Relaxed structures: BaSrMgB2S6

Biaxial strain was applied to BaSrMgB2S6 in the (100) plane. Positive strain is tensile. Indices refer to the conventional cell of the ordered crystal (Cm). The atoms and the rest of the lattice relaxed, so that the only stress is the imposed one.

BaSrMgB2S6 (Cm), -2% biaxial strain in the (100) plane, relaxed in r2SCAN:
{"group": "Cm", "cell": {"a": 11.328, "b": 6.276, "c": 7.426, "beta": 117.09}, "sites": [["B", "2a", 0.0518, 0.5, 0.7644], ["B", "2a", 0.451, 0, 0.2385], ["Ba", "2a", 0.2933, 0.5, 0.2976], ["Mg", "2a", 0.4991, 0.5, 0.0028], ["S", "2a", 0.2246, 0.5, 0.8248], ["S", "2a", 0.2735, 0, 0.1461], ["S", "4b", 0.0439, 0.2521, 0.2908], ["S", "4b", 0.457, 0.2438, 0.7211], ["Sr", "2a", 0.2049, 0, 0.702]]}

BaSrMgB2S6 (Cm), -2% biaxial strain in the (100) plane, relaxed in PBEsol:
{"group": "Cm", "cell": {"a": 11.162, "b": 6.216, "c": 7.334, "beta": 117.05}, "sites": [["B", "2a", 0.0514, 0.5, 0.7616], ["B", "2a", 0.4515, 0, 0.242], ["Ba", "2a", 0.2924, 0.5, 0.2949], ["Mg", "2a", 0.4995, 0.5, 0.0032], ["S", "2a", 0.227, 0.5, 0.8248], ["S", "2a", 0.2712, 0, 0.1464], ["S", "4b", 0.0456, 0.2502, 0.2957], ["S", "4b", 0.4551, 0.2456, 0.7162], ["Sr", "2a", 0.2056, 0, 0.7033]]}

BaSrMgB2S6 (Cm), -1% biaxial strain in the (100) plane, relaxed in r2SCAN:
{"group": "Cm", "cell": {"a": 11.314, "b": 6.34, "c": 7.502, "beta": 117.77}, "sites": [["B", "2a", 0.0513, 0.5, 0.7646], ["B", "2a", 0.4514, 0, 0.2385], ["Ba", "2a", 0.2934, 0.5, 0.2961], ["Mg", "2a", 0.4991, 0.5, 0.0027], ["S", "2a", 0.2251, 0.5, 0.8264], ["S", "2a", 0.2727, 0, 0.1447], ["S", "4b", 0.0444, 0.2531, 0.2903], ["S", "4b", 0.4564, 0.2428, 0.7216], ["Sr", "2a", 0.2054, 0, 0.7032]]}

BaSrMgB2S6 (Cm), -1% biaxial strain in the (100) plane, relaxed in PBEsol:
{"group": "Cm", "cell": {"a": 11.152, "b": 6.279, "c": 7.409, "beta": 117.74}, "sites": [["B", "2a", 0.0506, 0.5, 0.7617], ["B", "2a", 0.4522, 0, 0.242], ["Ba", "2a", 0.2926, 0.5, 0.2935], ["Mg", "2a", 0.4995, 0.5, 0.0031], ["S", "2a", 0.2273, 0.5, 0.8262], ["S", "2a", 0.2707, 0, 0.1451], ["S", "4b", 0.0462, 0.2512, 0.2953], ["S", "4b", 0.4544, 0.2447, 0.7167], ["Sr", "2a", 0.2058, 0, 0.7044]]}

BaSrMgB2S6 (Cm), +1% biaxial strain in the (100) plane, relaxed in r2SCAN:
{"group": "Cm", "cell": {"a": 11.283, "b": 6.468, "c": 7.654, "beta": 118.93}, "sites": [["B", "2a", 0.0504, 0.5, 0.7653], ["B", "2a", 0.4521, 0, 0.2381], ["Ba", "2a", 0.2933, 0.5, 0.2933], ["Mg", "2a", 0.4991, 0.5, 0.0026], ["S", "2a", 0.2263, 0.5, 0.8297], ["S", "2a", 0.271, 0, 0.1414], ["S", "4b", 0.0452, 0.2554, 0.2894], ["S", "4b", 0.4554, 0.2406, 0.7225], ["Sr", "2a", 0.2067, 0, 0.7057]]}

BaSrMgB2S6 (Cm), +1% biaxial strain in the (100) plane, relaxed in PBEsol:
{"group": "Cm", "cell": {"a": 11.134, "b": 6.406, "c": 7.559, "beta": 118.94}, "sites": [["B", "2a", 0.0493, 0.5, 0.7624], ["B", "2a", 0.4533, 0, 0.2418], ["Ba", "2a", 0.2928, 0.5, 0.2909], ["Mg", "2a", 0.4994, 0.5, 0.0031], ["S", "2a", 0.2278, 0.5, 0.8292], ["S", "2a", 0.2696, 0, 0.1418], ["S", "4b", 0.0473, 0.2534, 0.2942], ["S", "4b", 0.4533, 0.2425, 0.7179], ["Sr", "2a", 0.2066, 0, 0.7066]]}

BaSrMgB2S6 (Cm), +2% biaxial strain in the (100) plane, relaxed in r2SCAN:
{"group": "Cm", "cell": {"a": 11.265, "b": 6.532, "c": 7.729, "beta": 119.4}, "sites": [["B", "2a", 0.05, 0.5, 0.7657], ["B", "2a", 0.4523, 0, 0.2378], ["Ba", "2a", 0.2932, 0.5, 0.2919], ["Mg", "2a", 0.4991, 0.5, 0.0025], ["S", "2a", 0.227, 0.5, 0.8315], ["S", "2a", 0.27, 0, 0.1395], ["S", "4b", 0.0455, 0.2566, 0.2888], ["S", "4b", 0.4549, 0.2393, 0.7231], ["Sr", "2a", 0.2075, 0, 0.7073]]}

BaSrMgB2S6 (Cm), +2% biaxial strain in the (100) plane, relaxed in PBEsol:
{"group": "Cm", "cell": {"a": 11.123, "b": 6.47, "c": 7.634, "beta": 119.44}, "sites": [["B", "2a", 0.0487, 0.5, 0.7628], ["B", "2a", 0.4538, 0, 0.2415], ["Ba", "2a", 0.2928, 0.5, 0.2896], ["Mg", "2a", 0.4993, 0.5, 0.003], ["S", "2a", 0.2282, 0.5, 0.8309], ["S", "2a", 0.269, 0, 0.1399], ["S", "4b", 0.0478, 0.2546, 0.2937], ["S", "4b", 0.4527, 0.2414, 0.7185], ["Sr", "2a", 0.2073, 0, 0.7078]]}

BaSrMgB2S6 (Cm), +2% biaxial strain in the (100) plane, other dimensions held, relaxed in r2SCAN:
{"group": "Cm", "cell": {"a": 11.35, "b": 6.532, "c": 7.729, "beta": 118.86}, "sites": [["B", "2a", 0.0502, 0.5, 0.767], ["B", "2a", 0.452, 0, 0.236], ["Ba", "2a", 0.2939, 0.5, 0.2936], ["Mg", "2a", 0.499, 0.5, 0.0022], ["S", "2a", 0.2254, 0.5, 0.8316], ["S", "2a", 0.2717, 0, 0.1398], ["S", "4b", 0.0446, 0.2568, 0.287], ["S", "4b", 0.4557, 0.2393, 0.7243], ["Sr", "2a", 0.2074, 0, 0.7071]]}

BaSrMgB2S6 (Cm), +2% biaxial strain in the (100) plane, other dimensions held, relaxed in PBEsol:
{"group": "Cm", "cell": {"a": 11.194, "b": 6.47, "c": 7.633, "beta": 118.85}, "sites": [["B", "2a", 0.0469, 0.5, 0.7605], ["B", "2a", 0.4508, 0, 0.2358], ["Ba", "2a", 0.2065, 0, 0.7084], ["Mg", "2a", 0.0006, 0, 0.9972], ["S", "2a", 0.2299, 0.5, 0.8602], ["S", "2a", 0.2728, 0, 0.1682], ["S", "4b", 0.0464, 0.2587, 0.2802], ["S", "4b", 0.4533, 0.2452, 0.7082], ["Sr", "2a", 0.293, 0.5, 0.2928]]}
